Relaxed structures: Cu2Sn

In Cu2Sn, every Sn atom was replaced by Al, Ag or In. Each began in the structure of Cu2Sn, and the atoms and the lattice relaxed within its symmetry.

Cu2Sn (P4/nmm), relaxed in PBEsol (our DFT code):
{"group": "P4/nmm", "origin": 2, "cell": {"a": 3.862, "c": 6.196}, "sites": [["Cu", "2a", 0.25, 0.75, 0], ["Cu", "2c", 0.25, 0.25, 0.7386], ["Sn", "2c", 0.25, 0.25, 0.3148]]}

Cu2Sn (P4/nmm), relaxed in MS1 (VASP):
{"group": "P4/nmm", "origin": 2, "cell": {"a": 3.857, "c": 6.188}, "sites": [["Cu", "2a", 0.25, 0.75, 0], ["Cu", "2c", 0.25, 0.25, 0.739], ["Sn", "2c", 0.25, 0.25, 0.3143]]}

Cu2Sn (P4/nmm), relaxed in HSE06 (our DFT code):
{"group": "P4/nmm", "origin": 2, "cell": {"a": 3.899, "c": 6.334}, "sites": [["Cu", "2a", 0.25, 0.75, 0], ["Cu", "2c", 0.25, 0.25, 0.7324], ["Sn", "2c", 0.25, 0.25, 0.3119]]}

Cu2Sn (P4/nmm), relaxed in AM05 (SIESTA):
{"group": "P4/nmm", "origin": 2, "cell": {"a": 3.861, "c": 6.234}, "sites": [["Cu", "2a", 0.25, 0.75, 0], ["Cu", "2c", 0.25, 0.25, 0.7431], ["Sn", "2c", 0.25, 0.25, 0.3179]]}

Cu2Al (P4/nmm), unstable to distortion according to a learned potential, relaxed in r2SCAN (our DFT code):
{"group": "P4/nmm", "origin": 2, "cell": {"a": 3.602, "c": 6.14}, "sites": [["Al", "2c", 0.25, 0.25, 0.3181], ["Cu", "2a", 0.25, 0.75, 0], ["Cu", "2c", 0.25, 0.25, 0.7166]]}

Cu2Al (P4/nmm), unstable to distortion according to a learned potential, relaxed in PBEsol (our DFT code):
{"group": "P4/nmm", "origin": 2, "cell": {"a": 3.59, "c": 6.131}, "sites": [["Al", "2c", 0.25, 0.25, 0.3199], ["Cu", "2a", 0.25, 0.75, 0], ["Cu", "2c", 0.25, 0.25, 0.718]]}

Cu2Al (P4/nmm), unstable to distortion according to a learned potential, relaxed in r2SCAN+SOC (our DFT code):
{"group": "P4/nmm", "origin": 2, "cell": {"a": 3.602, "c": 6.14}, "sites": [["Al", "2c", 0.25, 0.25, 0.3181], ["Cu", "2a", 0.25, 0.75, 0], ["Cu", "2c", 0.25, 0.25, 0.7166]]}

Cu2Al (P4/nmm), unstable to distortion according to a learned potential, relaxed in HSE06 (our DFT code):
{"group": "P4/nmm", "origin": 2, "cell": {"a": 3.628, "c": 6.241}, "sites": [["Al", "2c", 0.25, 0.25, 0.3158], ["Cu", "2a", 0.25, 0.75, 0], ["Cu", "2c", 0.25, 0.25, 0.7133]]}

Cu2Al (P4/nmm), unstable to distortion according to a learned potential, relaxed in AM05 (SIESTA):
{"group": "P4/nmm", "origin": 2, "cell": {"a": 3.587, "c": 6.156}, "sites": [["Al", "2c", 0.25, 0.25, 0.3207], ["Cu", "2a", 0.25, 0.75, 0], ["Cu", "2c", 0.25, 0.25, 0.7195]]}

Cu2Ag (P4/nmm), unstable to distortion according to a learned potential, relaxed in PBEsol (our DFT code):
{"group": "P4/nmm", "origin": 2, "cell": {"a": 3.592, "c": 6.382}, "sites": [["Ag", "2c", 0.25, 0.25, 0.3416], ["Cu", "2a", 0.25, 0.75, 0], ["Cu", "2c", 0.25, 0.25, 0.7403]]}

Cu2Ag (P4/nmm), unstable to distortion according to a learned potential, relaxed in r2SCAN+SOC (our DFT code):
{"group": "P4/nmm", "origin": 2, "cell": {"a": 3.623, "c": 6.406}, "sites": [["Ag", "2c", 0.25, 0.25, 0.3411], ["Cu", "2a", 0.25, 0.75, 0], ["Cu", "2c", 0.25, 0.25, 0.7416]]}

Cu2Ag (P4/nmm), unstable to distortion according to a learned potential, relaxed in HSE06 (our DFT code):
{"group": "P4/nmm", "origin": 2, "cell": {"a": 3.629, "c": 6.634}, "sites": [["Ag", "2c", 0.25, 0.25, 0.3462], ["Cu", "2a", 0.25, 0.75, 0], ["Cu", "2c", 0.25, 0.25, 0.7411]]}

Cu2Ag (P4/nmm), unstable to distortion according to a learned potential, relaxed in AM05 (SIESTA):
{"group": "P4/nmm", "origin": 2, "cell": {"a": 3.572, "c": 6.453}, "sites": [["Ag", "2c", 0.25, 0.25, 0.3468], ["Cu", "2a", 0.25, 0.75, 0], ["Cu", "2c", 0.25, 0.25, 0.7433]]}

Cu2In (P4/nmm), relaxed in r2SCAN (our DFT code):
{"group": "P4/nmm", "origin": 2, "cell": {"a": 3.802, "c": 6.433}, "sites": [["Cu", "2a", 0.25, 0.75, 0], ["Cu", "2c", 0.25, 0.25, 0.7434], ["In", "2c", 0.25, 0.25, 0.3261]]}

Cu2In (P4/nmm), relaxed in PBEsol (our DFT code):
{"group": "P4/nmm", "origin": 2, "cell": {"a": 3.774, "c": 6.417}, "sites": [["Cu", "2a", 0.25, 0.75, 0], ["Cu", "2c", 0.25, 0.25, 0.7435], ["In", "2c", 0.25, 0.25, 0.3279]]}

Cu2In (P4/nmm), relaxed in MS1 (VASP):
{"group": "P4/nmm", "origin": 2, "cell": {"a": 3.762, "c": 6.412}, "sites": [["Cu", "2a", 0.25, 0.75, 0], ["Cu", "2c", 0.25, 0.25, 0.7414], ["In", "2c", 0.25, 0.25, 0.3271]]}

Cu2In (P4/nmm), relaxed in r2SCAN+SOC (our DFT code):
{"group": "P4/nmm", "origin": 2, "cell": {"a": 3.801, "c": 6.431}, "sites": [["Cu", "2a", 0.25, 0.75, 0], ["Cu", "2c", 0.25, 0.25, 0.7431], ["In", "2c", 0.25, 0.25, 0.3259]]}

Cu2In (P4/nmm), relaxed in HSE06 (our DFT code):
{"group": "P4/nmm", "origin": 2, "cell": {"a": 3.832, "c": 6.541}, "sites": [["Cu", "2a", 0.25, 0.75, 0], ["Cu", "2c", 0.25, 0.25, 0.7392], ["In", "2c", 0.25, 0.25, 0.323]]}

Cu2In (P4/nmm), relaxed in AM05 (SIESTA):
{"group": "P4/nmm", "origin": 2, "cell": {"a": 3.787, "c": 6.446}, "sites": [["Cu", "2a", 0.25, 0.75, 0], ["Cu", "2c", 0.25, 0.25, 0.7487], ["In", "2c", 0.25, 0.25, 0.3304]]}

Cu2Ag (P4/nmm), held on the lattice of Cu2Sn, relaxed in r2SCAN (our DFT code):
{"group": "P4/nmm", "origin": 2, "cell": {"a": 3.894, "c": 6.204}, "sites": [["Ag", "2c", 0.25, 0.25, 0.3208], ["Cu", "2a", 0.25, 0.75, 0], ["Cu", "2c", 0.25, 0.25, 0.7467]]}

Cu2Ag (P4/nmm), held on the lattice of Cu2Sn, relaxed in PBEsol (our DFT code):
{"group": "P4/nmm", "origin": 2, "cell": {"a": 3.862, "c": 6.196}, "sites": [["Ag", "2c", 0.25, 0.25, 0.3207], ["Cu", "2a", 0.25, 0.75, 0], ["Cu", "2c", 0.25, 0.25, 0.744]]}

Cu2Ag (P4/nmm), held on the lattice of Cu2Sn, relaxed in r2SCAN+SOC (our DFT code):
{"group": "P4/nmm", "origin": 2, "cell": {"a": 3.894, "c": 6.202}, "sites": [["Ag", "2c", 0.25, 0.25, 0.3206], ["Cu", "2a", 0.25, 0.75, 0], ["Cu", "2c", 0.25, 0.25, 0.7465]]}

Cu2Ag (P4/nmm), held on the lattice of Cu2Sn, relaxed in HSE06 (our DFT code):
{"group": "P4/nmm", "origin": 2, "cell": {"a": 3.899, "c": 6.334}, "sites": [["Ag", "2c", 0.25, 0.25, 0.3221], ["Cu", "2a", 0.25, 0.75, 0], ["Cu", "2c", 0.25, 0.25, 0.7428]]}

Cu2Ag (P4/nmm), held on the lattice of Cu2Sn, relaxed in AM05 (SIESTA):
{"group": "P4/nmm", "origin": 2, "cell": {"a": 3.861, "c": 6.235}, "sites": [["Ag", "2c", 0.25, 0.25, 0.3257], ["Cu", "2a", 0.25, 0.75, 0], ["Cu", "2c", 0.25, 0.25, 0.7476]]}
